Relaxed structures: SnS

Biaxial strain was applied to SnS in the (001) plane. Positive strain is tensile. The atoms and the rest of the lattice relaxed, so that the only stress is the imposed one.

SnS (Pnma), relaxed in AM05 (VASP):
{"group": "Pnma", "cell": {"a": 11.194, "b": 3.985, "c": 4.283}, "sites": [["S", "4c", 0.1485, 0.75, 0.5189], ["Sn", "4c", 0.1198, 0.25, 0.1113]]}

SnS (Pnma), relaxed in HISS (our DFT code):
{"group": "Pnma", "cell": {"a": 11.316, "b": 3.922, "c": 4.553}, "sites": [["S", "4c", 0.1534, 0.75, 0.5132], ["Sn", "4c", 0.1215, 0.25, 0.1414]]}

SnS (Pnma), -3% biaxial strain in the (001) plane, relaxed in HSE06 (our DFT code):
{"group": "Pnma", "cell": {"a": 11.056, "b": 3.846, "c": 4.698}, "sites": [["S", "4c", 0.1499, 0.75, 0.5203], ["Sn", "4c", 0.1174, 0.25, 0.1524]]}

SnS (Pnma), -3% biaxial strain in the (001) plane, relaxed in PBEsol (our DFT code):
{"group": "Pnma", "cell": {"a": 10.8, "b": 3.866, "c": 4.437}, "sites": [["S", "4c", 0.145, 0.75, 0.5278], ["Sn", "4c", 0.1142, 0.25, 0.1335]]}

SnS (Pnma), -3% biaxial strain in the (001) plane, relaxed in r2SCAN (our DFT code):
{"group": "Pnma", "cell": {"a": 11.041, "b": 3.84, "c": 4.763}, "sites": [["S", "4c", 0.15, 0.75, 0.5171], ["Sn", "4c", 0.1167, 0.25, 0.1538]]}

SnS (Pnma), -3% biaxial strain in the (001) plane, relaxed in SCAN+rVV10 (VASP):
{"group": "Pnma", "cell": {"a": 10.821, "b": 3.828, "c": 4.697}, "sites": [["S", "4c", 0.1481, 0.75, 0.5254], ["Sn", "4c", 0.1125, 0.25, 0.157]]}

SnS (Pnma), -3% biaxial strain in the (001) plane, relaxed in HISS (our DFT code):
{"group": "Pnma", "cell": {"a": 10.98, "b": 3.804, "c": 4.753}, "sites": [["S", "4c", 0.1505, 0.75, 0.5204], ["Sn", "4c", 0.1171, 0.25, 0.1601]]}

SnS (Pnma), -3% biaxial strain in the (001) plane, relaxed in LDA (CP2K):
{"group": "Pnma", "cell": {"a": 10.635, "b": 3.82, "c": 4.472}, "sites": [["S", "4c", 0.1449, 0.75, 0.5259], ["Sn", "4c", 0.1125, 0.25, 0.1406]]}

SnS (Pnma), -1.5% biaxial strain in the (001) plane, relaxed in HSE06 (our DFT code):
{"group": "Pnma", "cell": {"a": 11.227, "b": 3.905, "c": 4.585}, "sites": [["S", "4c", 0.1511, 0.75, 0.5169], ["Sn", "4c", 0.1197, 0.25, 0.1414]]}

SnS (Pnma), -1.5% biaxial strain in the (001) plane, relaxed in PBEsol (our DFT code):
{"group": "Pnma", "cell": {"a": 10.967, "b": 3.926, "c": 4.327}, "sites": [["S", "4c", 0.1461, 0.75, 0.5252], ["Sn", "4c", 0.1167, 0.25, 0.1209]]}

SnS (Pnma), -1.5% biaxial strain in the (001) plane, relaxed in r2SCAN (our DFT code):
{"group": "Pnma", "cell": {"a": 11.212, "b": 3.899, "c": 4.652}, "sites": [["S", "4c", 0.1512, 0.75, 0.5136], ["Sn", "4c", 0.1192, 0.25, 0.1435]]}

SnS (Pnma), -1.5% biaxial strain in the (001) plane, relaxed in SCAN+rVV10 (VASP):
{"group": "Pnma", "cell": {"a": 10.989, "b": 3.887, "c": 4.613}, "sites": [["S", "4c", 0.1499, 0.75, 0.5149], ["Sn", "4c", 0.1151, 0.25, 0.1428]]}

SnS (Pnma), -1.5% biaxial strain in the (001) plane, relaxed in HISS (our DFT code):
{"group": "Pnma", "cell": {"a": 11.15, "b": 3.863, "c": 4.648}, "sites": [["S", "4c", 0.1518, 0.75, 0.5169], ["Sn", "4c", 0.1194, 0.25, 0.1506]]}

SnS (Pnma), -1.5% biaxial strain in the (001) plane, relaxed in LDA (CP2K):
{"group": "Pnma", "cell": {"a": 10.799, "b": 3.879, "c": 4.363}, "sites": [["S", "4c", 0.1458, 0.75, 0.525], ["Sn", "4c", 0.1149, 0.25, 0.1308]]}

SnS (Pnma), +1.5% biaxial strain in the (001) plane, relaxed in HSE06 (our DFT code):
{"group": "Pnma", "cell": {"a": 11.568, "b": 4.024, "c": 4.396}, "sites": [["S", "4c", 0.1542, 0.75, 0.5097], ["Sn", "4c", 0.124, 0.25, 0.1207]]}

SnS (Pnma), +1.5% biaxial strain in the (001) plane, relaxed in PBEsol (our DFT code):
{"group": "Pnma", "cell": {"a": 11.301, "b": 4.046, "c": 4.153}, "sites": [["S", "4c", 0.149, 0.75, 0.519], ["Sn", "4c", 0.121, 0.25, 0.0961]]}

SnS (Pnma), +1.5% biaxial strain in the (001) plane, relaxed in r2SCAN (our DFT code):
{"group": "Pnma", "cell": {"a": 11.554, "b": 4.018, "c": 4.455}, "sites": [["S", "4c", 0.154, 0.75, 0.5074], ["Sn", "4c", 0.1235, 0.25, 0.124]]}

SnS (Pnma), +1.5% biaxial strain in the (001) plane, relaxed in SCAN+rVV10 (VASP):
{"group": "Pnma", "cell": {"a": 11.323, "b": 4.006, "c": 4.378}, "sites": [["S", "4c", 0.1528, 0.75, 0.5032], ["Sn", "4c", 0.1193, 0.25, 0.1144]]}

SnS (Pnma), +1.5% biaxial strain in the (001) plane, relaxed in HISS (our DFT code):
{"group": "Pnma", "cell": {"a": 11.49, "b": 3.981, "c": 4.463}, "sites": [["S", "4c", 0.1551, 0.75, 0.5097], ["Sn", "4c", 0.1235, 0.25, 0.1322]]}

SnS (Pnma), +1.5% biaxial strain in the (001) plane, relaxed in LDA (CP2K):
{"group": "Pnma", "cell": {"a": 11.128, "b": 3.997, "c": 4.187}, "sites": [["S", "4c", 0.1484, 0.75, 0.5217], ["Sn", "4c", 0.1193, 0.25, 0.1113]]}

SnS (Pnma), +3% biaxial strain in the (001) plane, relaxed in HSE06 (our DFT code):
{"group": "Pnma", "cell": {"a": 11.739, "b": 4.084, "c": 4.32}, "sites": [["S", "4c", 0.1558, 0.75, 0.5066], ["Sn", "4c", 0.1261, 0.25, 0.1119]]}

SnS (Pnma), +3% biaxial strain in the (001) plane, relaxed in PBEsol (our DFT code):
{"group": "Pnma", "cell": {"a": 11.468, "b": 4.106, "c": 4.083}, "sites": [["S", "4c", 0.1507, 0.75, 0.5159], ["Sn", "4c", 0.123, 0.25, 0.0844]]}

SnS (Pnma), +3% biaxial strain in the (001) plane, relaxed in r2SCAN (our DFT code):
{"group": "Pnma", "cell": {"a": 11.724, "b": 4.077, "c": 4.37}, "sites": [["S", "4c", 0.1555, 0.75, 0.5046], ["Sn", "4c", 0.1256, 0.25, 0.1154]]}

SnS (Pnma), +3% biaxial strain in the (001) plane, relaxed in AM05 (VASP):
{"group": "Pnma", "cell": {"a": 11.531, "b": 4.105, "c": 4.134}, "sites": [["S", "4c", 0.1515, 0.75, 0.5128], ["Sn", "4c", 0.1243, 0.25, 0.0892]]}

SnS (Pnma), +3% biaxial strain in the (001) plane, relaxed in SCAN+rVV10 (VASP):
{"group": "Pnma", "cell": {"a": 11.491, "b": 4.065, "c": 4.288}, "sites": [["S", "4c", 0.1538, 0.75, 0.501], ["Sn", "4c", 0.1219, 0.25, 0.1008]]}

SnS (Pnma), +3% biaxial strain in the (001) plane, relaxed in HISS (our DFT code):
{"group": "Pnma", "cell": {"a": 11.659, "b": 4.039, "c": 4.383}, "sites": [["S", "4c", 0.1568, 0.75, 0.5059], ["Sn", "4c", 0.1255, 0.25, 0.1232]]}

SnS (Pnma), +3% biaxial strain in the (001) plane, relaxed in LDA (CP2K):
{"group": "Pnma", "cell": {"a": 11.293, "b": 4.056, "c": 4.114}, "sites": [["S", "4c", 0.1501, 0.75, 0.5194], ["Sn", "4c", 0.1213, 0.25, 0.1012]]}

SnS (Pnma), +3% biaxial strain in the (001) plane, other dimensions held, relaxed in HSE06 (our DFT code):
{"group": "Pnma", "cell": {"a": 11.739, "b": 4.084, "c": 4.485}, "sites": [["S", "4c", 0.1563, 0.75, 0.5032], ["Sn", "4c", 0.1268, 0.25, 0.1256]]}

SnS (Pnma), +3% biaxial strain in the (001) plane, other dimensions held, relaxed in PBEsol (our DFT code):
{"group": "Pnma", "cell": {"a": 11.468, "b": 4.106, "c": 4.234}, "sites": [["S", "4c", 0.1506, 0.75, 0.5158], ["Sn", "4c", 0.1235, 0.25, 0.1055]]}

SnS (Pnma), +3% biaxial strain in the (001) plane, other dimensions held, relaxed in r2SCAN (our DFT code):
{"group": "Pnma", "cell": {"a": 11.724, "b": 4.077, "c": 4.549}, "sites": [["S", "4c", 0.156, 0.75, 0.5016], ["Sn", "4c", 0.1263, 0.25, 0.1296]]}

SnS (Pnma), +3% biaxial strain in the (001) plane, other dimensions held, relaxed in SCAN+rVV10 (VASP):
{"group": "Pnma", "cell": {"a": 11.491, "b": 4.065, "c": 4.489}, "sites": [["S", "4c", 0.1542, 0.75, 0.4724], ["Sn", "4c", 0.1233, 0.25, 0.0889]]}

SnS (Pnma), +3% biaxial strain in the (001) plane, other dimensions held, relaxed in HISS (our DFT code):
{"group": "Pnma", "cell": {"a": 11.659, "b": 4.039, "c": 4.552}, "sites": [["S", "4c", 0.1575, 0.75, 0.503], ["Sn", "4c", 0.1261, 0.25, 0.136]]}

SnS (Pnma), +3% biaxial strain in the (001) plane, other dimensions held, relaxed in LDA (CP2K):
{"group": "Pnma", "cell": {"a": 11.293, "b": 4.056, "c": 4.269}, "sites": [["S", "4c", 0.15, 0.75, 0.5187], ["Sn", "4c", 0.1217, 0.25, 0.1185]]}
